Relaxed structures: AlN

Shear strain was applied to AlN between [0001] and [1-100]. The strain is the decrease of the right angle between them, in hundredths of a radian. Only the atoms relaxed in the strained cells.

AlN (P63mc), relaxed in MS1 (VASP):
{"group": "P6_3mc", "cell": {"a": 3.111, "c": 4.987}, "sites": [["Al", "2b", "1/3", "2/3", 0.0018], ["N", "2b", "1/3", "2/3", 0.3832]]}

AlN (P63mc), relaxed in r2SCANh (VASP):
{"group": "P6_3mc", "cell": {"a": 3.099, "c": 4.963}, "sites": [["Al", "2b", "1/3", "2/3", 0.0016], ["N", "2b", "1/3", "2/3", 0.3834]]}

AlN (P63mc), +0.75% shear strain between [0001] and [1-100], relaxed in r2SCAN (VASP):
{"group": "Cm", "cell": {"a": 5.378, "b": 3.105, "c": 4.975, "beta": 90.43}, "sites": [["Al", "2a", 0.1669, 0.5, 0.0017], ["Al", "2a", 0.3336, 0, 0.5017], ["N", "2a", 0.1664, 0.5, 0.3833], ["N", "2a", 0.3331, 0, 0.8833]]}

AlN (P63mc), +0.75% shear strain between [0001] and [1-100], relaxed in MS1 (VASP):
{"group": "Cm", "cell": {"a": 5.388, "b": 3.111, "c": 4.987, "beta": 90.43}, "sites": [["Al", "2a", 0.1669, 0.5, 0.0018], ["Al", "2a", 0.3336, 0, 0.5018], ["N", "2a", 0.1664, 0.5, 0.3832], ["N", "2a", 0.3331, 0, 0.8832]]}

AlN (P63mc), +0.75% shear strain between [0001] and [1-100], relaxed in HSE06 (VASP):
{"group": "Cm", "cell": {"a": 5.376, "b": 3.104, "c": 4.97, "beta": 90.43}, "sites": [["Al", "2a", 0.1669, 0.5, 0.0016], ["Al", "2a", 0.3336, 0, 0.5016], ["N", "2a", 0.1664, 0.5, 0.3834], ["N", "2a", 0.3331, 0, 0.8834]]}

AlN (P63mc), +0.75% shear strain between [0001] and [1-100], relaxed in r2SCANh (VASP):
{"group": "Cm", "cell": {"a": 5.367, "b": 3.099, "c": 4.963, "beta": 90.43}, "sites": [["Al", "2a", 0.1669, 0.5, 0.0016], ["Al", "2a", 0.3336, 0, 0.5016], ["N", "2a", 0.1664, 0.5, 0.3834], ["N", "2a", 0.3331, 0, 0.8834]]}

AlN (P63mc), +0.75% shear strain between [0001] and [1-100], relaxed in WC (SIESTA):
{"group": "Cm", "cell": {"a": 5.406, "b": 3.121, "c": 5.003, "beta": 90.43}, "sites": [["Al", "2a", 0.1669, 0.5, 0.0017], ["Al", "2a", 0.3336, 0, 0.5017], ["N", "2a", 0.1664, 0.5, 0.3833], ["N", "2a", 0.3331, 0, 0.8833]]}

AlN (P63mc), +1.5% shear strain between [0001] and [1-100], relaxed in r2SCAN (VASP):
{"group": "Cm", "cell": {"a": 5.378, "b": 3.105, "c": 4.975, "beta": 90.86}, "sites": [["Al", "2a", 0.1671, 0.5, 0.0017], ["Al", "2a", 0.3338, 0, 0.5017], ["N", "2a", 0.1662, 0.5, 0.3833], ["N", "2a", 0.3328, 0, 0.8833]]}

AlN (P63mc), +1.5% shear strain between [0001] and [1-100], relaxed in MS1 (VASP):
{"group": "Cm", "cell": {"a": 5.388, "b": 3.111, "c": 4.987, "beta": 90.86}, "sites": [["Al", "2a", 0.1671, 0.5, 0.0018], ["Al", "2a", 0.3338, 0, 0.5018], ["N", "2a", 0.1662, 0.5, 0.3832], ["N", "2a", 0.3328, 0, 0.8832]]}

AlN (P63mc), +1.5% shear strain between [0001] and [1-100], relaxed in HSE06 (VASP):
{"group": "Cm", "cell": {"a": 5.376, "b": 3.104, "c": 4.97, "beta": 90.86}, "sites": [["Al", "2a", 0.1671, 0.5, 0.0016], ["Al", "2a", 0.3338, 0, 0.5016], ["N", "2a", 0.1662, 0.5, 0.3834], ["N", "2a", 0.3328, 0, 0.8834]]}

AlN (P63mc), +1.5% shear strain between [0001] and [1-100], relaxed in r2SCANh (VASP):
{"group": "Cm", "cell": {"a": 5.367, "b": 3.099, "c": 4.963, "beta": 90.86}, "sites": [["Al", "2a", 0.1671, 0.5, 0.0017], ["Al", "2a", 0.3338, 0, 0.5017], ["N", "2a", 0.1662, 0.5, 0.3833], ["N", "2a", 0.3328, 0, 0.8833]]}

AlN (P63mc), +1.5% shear strain between [0001] and [1-100], relaxed in WC (SIESTA):
{"group": "Cm", "cell": {"a": 5.406, "b": 3.121, "c": 5.003, "beta": 90.86}, "sites": [["Al", "2a", 0.1672, 0.5, 0.0018], ["Al", "2a", 0.3338, 0, 0.5018], ["N", "2a", 0.1662, 0.5, 0.3832], ["N", "2a", 0.3328, 0, 0.8832]]}

AlN (P63mc), +2.25% shear strain between [0001] and [1-100], relaxed in r2SCAN (VASP):
{"group": "Cm", "cell": {"a": 5.378, "b": 3.105, "c": 4.976, "beta": 91.29}, "sites": [["Al", "2a", 0.1674, 0.5, 0.0017], ["Al", "2a", 0.334, 0, 0.5017], ["N", "2a", 0.166, 0.5, 0.3833], ["N", "2a", 0.3326, 0, 0.8833]]}

AlN (P63mc), +2.25% shear strain between [0001] and [1-100], relaxed in MS1 (VASP):
{"group": "Cm", "cell": {"a": 5.389, "b": 3.111, "c": 4.988, "beta": 91.29}, "sites": [["Al", "2a", 0.1674, 0.5, 0.0018], ["Al", "2a", 0.334, 0, 0.5018], ["N", "2a", 0.166, 0.5, 0.3832], ["N", "2a", 0.3326, 0, 0.8832]]}

AlN (P63mc), +2.25% shear strain between [0001] and [1-100], relaxed in r2SCAN+rVV10 (VASP):
{"group": "Cm", "cell": {"a": 5.373, "b": 3.102, "c": 4.97, "beta": 91.29}, "sites": [["Al", "2a", 0.1674, 0.5, 0.0017], ["Al", "2a", 0.3341, 0, 0.5017], ["N", "2a", 0.166, 0.5, 0.3833], ["N", "2a", 0.3326, 0, 0.8833]]}

AlN (P63mc), +2.25% shear strain between [0001] and [1-100], relaxed in HSE06 (VASP):
{"group": "Cm", "cell": {"a": 5.376, "b": 3.104, "c": 4.97, "beta": 91.29}, "sites": [["Al", "2a", 0.1674, 0.5, 0.0016], ["Al", "2a", 0.334, 0, 0.5016], ["N", "2a", 0.166, 0.5, 0.3834], ["N", "2a", 0.3326, 0, 0.8834]]}

AlN (P63mc), +2.25% shear strain between [0001] and [1-100], relaxed in r2SCANh (VASP):
{"group": "Cm", "cell": {"a": 5.367, "b": 3.099, "c": 4.963, "beta": 91.29}, "sites": [["Al", "2a", 0.1674, 0.5, 0.0017], ["Al", "2a", 0.334, 0, 0.5017], ["N", "2a", 0.166, 0.5, 0.3833], ["N", "2a", 0.3326, 0, 0.8833]]}

AlN (P63mc), +2.25% shear strain between [0001] and [1-100], relaxed in WC (SIESTA):
{"group": "Cm", "cell": {"a": 5.406, "b": 3.121, "c": 5.003, "beta": 91.29}, "sites": [["Al", "2a", 0.1674, 0.5, 0.0018], ["Al", "2a", 0.3341, 0, 0.5018], ["N", "2a", 0.1659, 0.5, 0.3832], ["N", "2a", 0.3325, 0, 0.8832]]}
